Relaxed structures: TaNbW2

The Nb and W atoms of TaNbW2 were arranged in different patterns on the sites that they share. All patterns used one cell of 8 atoms with 6 of these sites, and the atoms and the lattice relaxed.

TaNbW2 (C2/m), C2/m order with 67% unlike pairs, relaxed in PBEsol (VASP):
{"group": "C2/m", "cell": {"a": 5.571, "b": 9.078, "c": 5.538, "beta": 109.51}, "sites": [["Nb", "4i", 0.2469, 0, 0.748], ["Ta", "4g", 0, 0.247, 0], ["W", "4h", 0, 0.2534, 0.5], ["W", "4i", 0.2469, 0.5, 0.7471]]}

TaNbW2 (C2/m), C2/m order with 44% unlike pairs, relaxed in PBEsol (VASP):
{"group": "C2/m", "cell": {"a": 5.582, "b": 9.049, "c": 5.532, "beta": 109.37}, "sites": [["Nb", "4i", 0.0033, 0.5, 0.2533], ["Ta", "4e", 0.25, 0.25, 0], ["W", "4f", 0.25, 0.25, 0.5], ["W", "4i", 0.0033, 0, 0.2517]]}

TaNbW2 (Pm), relaxed in PBEsol (VASP):
{"group": "Pm", "cell": {"a": 2.786, "b": 4.524, "c": 5.315, "beta": 100.3}, "sites": [["Nb", "1b", 0.2537, 0.5, 0.7481], ["Ta", "1a", 0.9995, 0, 0.002], ["W", "1a", 0.5003, 0, 0.4969], ["W", "1b", 0.7464, 0.5, 0.2531]]}
